Relaxed structures: RuGa2

Biaxial strain was applied to RuGa2 in the (100) plane. Positive strain is tensile. The atoms and the rest of the lattice relaxed, so that the only stress is the imposed one.

RuGa2 (Fddd), relaxed in r2SCAN (our DFT code):
{"group": "Fddd", "origin": 2, "cell": {"a": 4.726, "b": 8.186, "c": 8.682}, "sites": [["Ga", "16f", 0.125, 0.2944, 0.125], ["Ru", "8b", 0.125, 0.125, 0.625]]}

RuGa2 (Fddd), relaxed in r2SCAN-L (VASP):
{"group": "Fddd", "origin": 2, "cell": {"a": 4.745, "b": 8.232, "c": 8.713}, "sites": [["Ga", "16f", 0.125, 0.2942, 0.125], ["Ru", "8b", 0.125, 0.125, 0.625]]}

RuGa2 (Fddd), -2% biaxial strain in the (100) plane, relaxed in r2SCAN (our DFT code):
{"group": "Fddd", "origin": 2, "cell": {"a": 4.792, "b": 8.023, "c": 8.508}, "sites": [["Ga", "16f", 0.125, 0.2951, 0.125], ["Ru", "8b", 0.125, 0.125, 0.625]]}

RuGa2 (Fddd), -2% biaxial strain in the (100) plane, relaxed in PBEsol (our DFT code):
{"group": "Fddd", "origin": 2, "cell": {"a": 4.783, "b": 7.975, "c": 8.493}, "sites": [["Ga", "16f", 0.125, 0.295, 0.125], ["Ru", "8b", 0.125, 0.125, 0.625]]}

RuGa2 (Fddd), -2% biaxial strain in the (100) plane, relaxed in r2SCAN-L (VASP):
{"group": "Fddd", "origin": 2, "cell": {"a": 4.817, "b": 8.068, "c": 8.539}, "sites": [["Ga", "16f", 0.125, 0.2951, 0.125], ["Ru", "8b", 0.125, 0.125, 0.625]]}

RuGa2 (Fddd), -2% biaxial strain in the (100) plane, relaxed in HSE06 (our DFT code):
{"group": "Fddd", "origin": 2, "cell": {"a": 4.789, "b": 8.004, "c": 8.501}, "sites": [["Ga", "16f", 0.125, 0.296, 0.125], ["Ru", "8b", 0.125, 0.125, 0.625]]}

RuGa2 (Fddd), -1% biaxial strain in the (100) plane, relaxed in r2SCAN (our DFT code):
{"group": "Fddd", "origin": 2, "cell": {"a": 4.758, "b": 8.105, "c": 8.594}, "sites": [["Ga", "16f", 0.125, 0.2948, 0.125], ["Ru", "8b", 0.125, 0.125, 0.625]]}

RuGa2 (Fddd), -1% biaxial strain in the (100) plane, relaxed in PBEsol (our DFT code):
{"group": "Fddd", "origin": 2, "cell": {"a": 4.749, "b": 8.057, "c": 8.579}, "sites": [["Ga", "16f", 0.125, 0.2947, 0.125], ["Ru", "8b", 0.125, 0.125, 0.625]]}

RuGa2 (Fddd), -1% biaxial strain in the (100) plane, relaxed in r2SCAN-L (VASP):
{"group": "Fddd", "origin": 2, "cell": {"a": 4.776, "b": 8.15, "c": 8.626}, "sites": [["Ga", "16f", 0.125, 0.2946, 0.125], ["Ru", "8b", 0.125, 0.125, 0.625]]}

RuGa2 (Fddd), -1% biaxial strain in the (100) plane, relaxed in HSE06 (our DFT code):
{"group": "Fddd", "origin": 2, "cell": {"a": 4.756, "b": 8.086, "c": 8.587}, "sites": [["Ga", "16f", 0.125, 0.2956, 0.125], ["Ru", "8b", 0.125, 0.125, 0.625]]}

RuGa2 (Fddd), +1% biaxial strain in the (100) plane, relaxed in r2SCAN (our DFT code):
{"group": "Fddd", "origin": 2, "cell": {"a": 4.696, "b": 8.269, "c": 8.768}, "sites": [["Ga", "16f", 0.125, 0.294, 0.125], ["Ru", "8b", 0.125, 0.125, 0.625]]}

RuGa2 (Fddd), +1% biaxial strain in the (100) plane, relaxed in PBEsol (our DFT code):
{"group": "Fddd", "origin": 2, "cell": {"a": 4.685, "b": 8.22, "c": 8.753}, "sites": [["Ga", "16f", 0.125, 0.294, 0.125], ["Ru", "8b", 0.125, 0.125, 0.625]]}

RuGa2 (Fddd), +1% biaxial strain in the (100) plane, relaxed in r2SCAN-L (VASP):
{"group": "Fddd", "origin": 2, "cell": {"a": 4.716, "b": 8.315, "c": 8.8}, "sites": [["Ga", "16f", 0.125, 0.2937, 0.125], ["Ru", "8b", 0.125, 0.125, 0.625]]}

RuGa2 (Fddd), +1% biaxial strain in the (100) plane, relaxed in HSE06 (our DFT code):
{"group": "Fddd", "origin": 2, "cell": {"a": 4.694, "b": 8.249, "c": 8.761}, "sites": [["Ga", "16f", 0.125, 0.2946, 0.125], ["Ru", "8b", 0.125, 0.125, 0.625]]}

RuGa2 (Fddd), +2% biaxial strain in the (100) plane, relaxed in r2SCAN (our DFT code):
{"group": "Fddd", "origin": 2, "cell": {"a": 4.666, "b": 8.35, "c": 8.855}, "sites": [["Ga", "16f", 0.125, 0.2934, 0.125], ["Ru", "8b", 0.125, 0.125, 0.625]]}

RuGa2 (Fddd), +2% biaxial strain in the (100) plane, relaxed in PBEsol (our DFT code):
{"group": "Fddd", "origin": 2, "cell": {"a": 4.654, "b": 8.301, "c": 8.839}, "sites": [["Ga", "16f", 0.125, 0.2936, 0.125], ["Ru", "8b", 0.125, 0.125, 0.625]]}

RuGa2 (Fddd), +2% biaxial strain in the (100) plane, relaxed in r2SCAN-L (VASP):
{"group": "Fddd", "origin": 2, "cell": {"a": 4.688, "b": 8.397, "c": 8.887}, "sites": [["Ga", "16f", 0.125, 0.2933, 0.125], ["Ru", "8b", 0.125, 0.125, 0.625]]}

RuGa2 (Fddd), +2% biaxial strain in the (100) plane, relaxed in HSE06 (our DFT code):
{"group": "Fddd", "origin": 2, "cell": {"a": 4.665, "b": 8.331, "c": 8.848}, "sites": [["Ga", "16f", 0.125, 0.2939, 0.125], ["Ru", "8b", 0.125, 0.125, 0.625]]}

RuGa2 (Fddd), +2% biaxial strain in the (100) plane, other dimensions held, relaxed in r2SCAN (our DFT code):
{"group": "Fddd", "origin": 2, "cell": {"a": 4.726, "b": 8.35, "c": 8.855}, "sites": [["Ga", "16f", 0.125, 0.2942, 0.125], ["Ru", "8b", 0.125, 0.125, 0.625]]}

RuGa2 (Fddd), +2% biaxial strain in the (100) plane, other dimensions held, relaxed in PBEsol (our DFT code):
{"group": "Fddd", "origin": 2, "cell": {"a": 4.716, "b": 8.301, "c": 8.839}, "sites": [["Ga", "16f", 0.125, 0.2944, 0.125], ["Ru", "8b", 0.125, 0.125, 0.625]]}

RuGa2 (Fddd), +2% biaxial strain in the (100) plane, other dimensions held, relaxed in r2SCAN-L (VASP):
{"group": "Fddd", "origin": 2, "cell": {"a": 4.745, "b": 8.397, "c": 8.887}, "sites": [["Ga", "16f", 0.125, 0.294, 0.125], ["Ru", "8b", 0.125, 0.125, 0.625]]}

RuGa2 (Fddd), +2% biaxial strain in the (100) plane, other dimensions held, relaxed in HSE06 (our DFT code):
{"group": "Fddd", "origin": 2, "cell": {"a": 4.724, "b": 8.331, "c": 8.848}, "sites": [["Ga", "16f", 0.125, 0.2948, 0.125], ["Ru", "8b", 0.125, 0.125, 0.625]]}
